Relaxed structures: MoC

Biaxial strain was applied to MoC in the (0001) plane. Positive strain is tensile. The atoms and the rest of the lattice relaxed, so that the only stress is the imposed one.

MoC (P3m1), -1.5% biaxial strain in the (0001) plane, relaxed in LDA:
{"group": "P3m1", "cell": {"a": 3.453, "c": 21.858}, "sites": [["C", "1a", 0, 0, 0.2848], ["C", "1a", 0, 0, 0.4835], ["C", "1a", 0, 0, 0.6838], ["C", "1a", 0, 0, 0.8857], ["C", "1b", "1/3", "2/3", 0.0887], ["C", "1b", "1/3", "2/3", 0.3861], ["C", "1b", "1/3", "2/3", 0.7888], ["C", "1c", "2/3", "1/3", 0.1863], ["C", "1c", "2/3", "1/3", 0.586], ["C", "1c", "2/3", "1/3", 0.9848], ["Mo", "1a", 0, 0, 0.1899], ["Mo", "1a", 0, 0, 0.3851], ["Mo", "1a", 0, 0, 0.5845], ["Mo", "1a", 0, 0, 0.7851], ["Mo", "1b", "1/3", "2/3", 0.2919], ["Mo", "1b", "1/3", "2/3", 0.6938], ["Mo", "1b", "1/3", "2/3", 0.9935], ["Mo", "1c", "2/3", "1/3", 0.0854], ["Mo", "1c", "2/3", "1/3", 0.4922], ["Mo", "1c", "2/3", "1/3", 0.8901]]}

MoC (P3m1), +1.5% biaxial strain in the (0001) plane, relaxed in LDA:
{"group": "P3m1", "cell": {"a": 3.558, "c": 21.236}, "sites": [["C", "1a", 0, 0, 0.2841], ["C", "1a", 0, 0, 0.4838], ["C", "1a", 0, 0, 0.6851], ["C", "1a", 0, 0, 0.8888], ["C", "1b", "1/3", "2/3", 0.0897], ["C", "1b", "1/3", "2/3", 0.3853], ["C", "1b", "1/3", "2/3", 0.7911], ["C", "1c", "2/3", "1/3", 0.1883], ["C", "1c", "2/3", "1/3", 0.5859], ["C", "1c", "2/3", "1/3", 0.9853], ["Mo", "1a", 0, 0, 0.1877], ["Mo", "1a", 0, 0, 0.3843], ["Mo", "1a", 0, 0, 0.5848], ["Mo", "1a", 0, 0, 0.7863], ["Mo", "1b", "1/3", "2/3", 0.2889], ["Mo", "1b", "1/3", "2/3", 0.6936], ["Mo", "1b", "1/3", "2/3", 0.992], ["Mo", "1c", "2/3", "1/3", 0.0856], ["Mo", "1c", "2/3", "1/3", 0.4902], ["Mo", "1c", "2/3", "1/3", 0.8893]]}

MoC (P3m1), +3% biaxial strain in the (0001) plane, relaxed in LDA:
{"group": "P3m1", "cell": {"a": 3.61, "c": 20.926}, "sites": [["C", "1a", 0, 0, 0.2836], ["C", "1a", 0, 0, 0.4836], ["C", "1a", 0, 0, 0.6855], ["C", "1a", 0, 0, 0.8903], ["C", "1b", "1/3", "2/3", 0.0909], ["C", "1b", "1/3", "2/3", 0.3844], ["C", "1b", "1/3", "2/3", 0.7918], ["C", "1c", "2/3", "1/3", 0.19], ["C", "1c", "2/3", "1/3", 0.5858], ["C", "1c", "2/3", "1/3", 0.9859], ["Mo", "1a", 0, 0, 0.1868], ["Mo", "1a", 0, 0, 0.3834], ["Mo", "1a", 0, 0, 0.5847], ["Mo", "1a", 0, 0, 0.7867], ["Mo", "1b", "1/3", "2/3", 0.2867], ["Mo", "1b", "1/3", "2/3", 0.6933], ["Mo", "1b", "1/3", "2/3", 0.9919], ["Mo", "1c", "2/3", "1/3", 0.0862], ["Mo", "1c", "2/3", "1/3", 0.489], ["Mo", "1c", "2/3", "1/3", 0.8893]]}

MoC (P3m1), +3% biaxial strain in the (0001) plane, other dimensions held, relaxed in LDA:
{"group": "P3m1", "cell": {"a": 3.61, "c": 21.512}, "sites": [["C", "1a", 0, 0, 0.2852], ["C", "1a", 0, 0, 0.4842], ["C", "1a", 0, 0, 0.6847], ["C", "1a", 0, 0, 0.8877], ["C", "1b", "1/3", "2/3", 0.0883], ["C", "1b", "1/3", "2/3", 0.3854], ["C", "1b", "1/3", "2/3", 0.7887], ["C", "1c", "2/3", "1/3", 0.1879], ["C", "1c", "2/3", "1/3", 0.585], ["C", "1c", "2/3", "1/3", 0.9857], ["Mo", "1a", 0, 0, 0.1896], ["Mo", "1a", 0, 0, 0.3849], ["Mo", "1a", 0, 0, 0.5844], ["Mo", "1a", 0, 0, 0.7853], ["Mo", "1b", "1/3", "2/3", 0.2905], ["Mo", "1b", "1/3", "2/3", 0.6932], ["Mo", "1b", "1/3", "2/3", 0.9926], ["Mo", "1c", "2/3", "1/3", 0.0854], ["Mo", "1c", "2/3", "1/3", 0.4907], ["Mo", "1c", "2/3", "1/3", 0.8904]]}
